Relaxed structures: CuBiSCl2

Films of CuBiSCl2 with (100) faces were cut to different thicknesses. Each has the bulk's composition, and bare surfaces. The in-plane lattice was held at the bulk's, and all atoms relaxed.

CuBiSCl2 (Cmcm), relaxed in PBE (Quantum ESPRESSO):
{"group": "Cmcm", "cell": {"a": 4.078, "b": 13.097, "c": 8.451}, "sites": [["Bi", "4c", 0, 0.297, 0.25], ["Cl", "8f", 0, 0.3504, 0.5643], ["Cu", "4a", 0, 0, 0], ["S", "4c", 0, 0.0646, 0.75]]}

The (100) surface of CuBiSCl2 (Cmcm), 4.0 Å film, relaxed in PBE (Quantum ESPRESSO):
20
Lattice="13.0955 0 0 0 8.4513 0 0 0 15.0076" pbc="T T F"
Cl 10.306 0.213 5.761
Cl 10.306 4.013 5.761
Cl 2.789 4.439 5.761
Cl 2.789 8.238 5.761
S 7.085 2.113 6.771
S 6.01 6.338 6.771
Cu 6.548 0 7.085
Cu 6.548 4.226 7.085
Bi 2.986 2.113 7.507
Bi 9.534 2.113 7.501
Bi 3.561 6.338 7.501
Bi 10.109 6.338 7.507
Cu 0 0 7.922
Cu 0 4.226 7.922
S 0.538 2.113 8.237
S 12.558 6.338 8.237
Cl 3.759 0.213 9.246
Cl 3.759 4.013 9.246
Cl 9.337 4.439 9.246
Cl 9.337 8.238 9.246

The (100) surface of CuBiSCl2 (Cmcm), 6.0 Å film, relaxed in PBE (Quantum ESPRESSO):
30
Lattice="13.0955 0 0 0 8.4513 0 0 0 17.0151" pbc="T T F"
Cl 1.728 0.114 5.315
Cl 1.728 4.112 5.315
Cl 11.368 4.339 5.315
Cl 11.368 8.338 5.315
S 7.232 2.113 6.419
S 5.864 6.338 6.419
Cu 6.548 0 6.498
Bi 2.686 2.113 6.459
Cu 6.548 4.226 6.498
Bi 10.41 6.338 6.459
Cu 0 0 8.508
Cl 4.28 0.573 8.508
S 0.813 2.113 8.508
Bi 8.758 2.113 8.508
Cl 4.28 3.652 8.508
Cu 0 4.226 8.508
Cl 8.816 4.799 8.508
Bi 4.338 6.338 8.508
S 12.282 6.338 8.508
Cl 8.816 7.878 8.508
Cu 6.548 0 10.517
Cu 6.548 4.226 10.517
Bi 2.686 2.113 10.557
S 7.232 2.113 10.596
S 5.864 6.338 10.596
Bi 10.41 6.338 10.557
Cl 1.728 0.114 11.7
Cl 1.728 4.112 11.7
Cl 11.368 4.339 11.7
Cl 11.368 8.338 11.7

The (100) surface of CuBiSCl2 (Cmcm), 8.0 Å film, relaxed in PBE (Quantum ESPRESSO):
40
Lattice="13.0955 0 0 0 8.4513 0 0 0 19.0227" pbc="T T F"
S 7.277 2.113 6.129
S 5.819 6.338 6.129
Cu 6.548 0 6.357
Cl 11.254 0.403 6.388
Cl 11.254 3.823 6.388
Cu 6.548 4.226 6.357
Cl 1.841 4.628 6.388
Cl 1.841 8.049 6.388
Bi 2.76 2.113 6.978
Bi 10.336 6.338 6.978
Bi 9.086 2.113 7.92
Bi 4.009 6.338 7.92
Cu 0 0 8.181
Cu 0 4.226 8.181
Cl 4.544 0.556 8.424
Cl 4.544 3.67 8.424
Cl 8.551 4.782 8.424
Cl 8.551 7.895 8.424
S 0.855 2.113 8.719
S 12.24 6.338 8.719
S 7.403 2.113 10.304
S 5.693 6.338 10.304
Cl 11.092 0.556 10.599
Cl 11.092 3.67 10.599
Cl 2.004 4.782 10.599
Cl 2.004 7.895 10.599
Cu 6.548 0 10.842
Cu 6.548 4.226 10.842
Bi 2.538 2.113 11.102
Bi 10.557 6.338 11.102
Bi 9.308 2.113 12.045
Bi 3.788 6.338 12.045
Cl 4.707 0.403 12.635
Cl 4.707 3.823 12.635
Cl 8.389 4.628 12.635
Cl 8.389 8.049 12.635
Cu 0 0 12.666
Cu 0 4.226 12.666
S 0.729 2.113 12.894
S 12.366 6.338 12.894
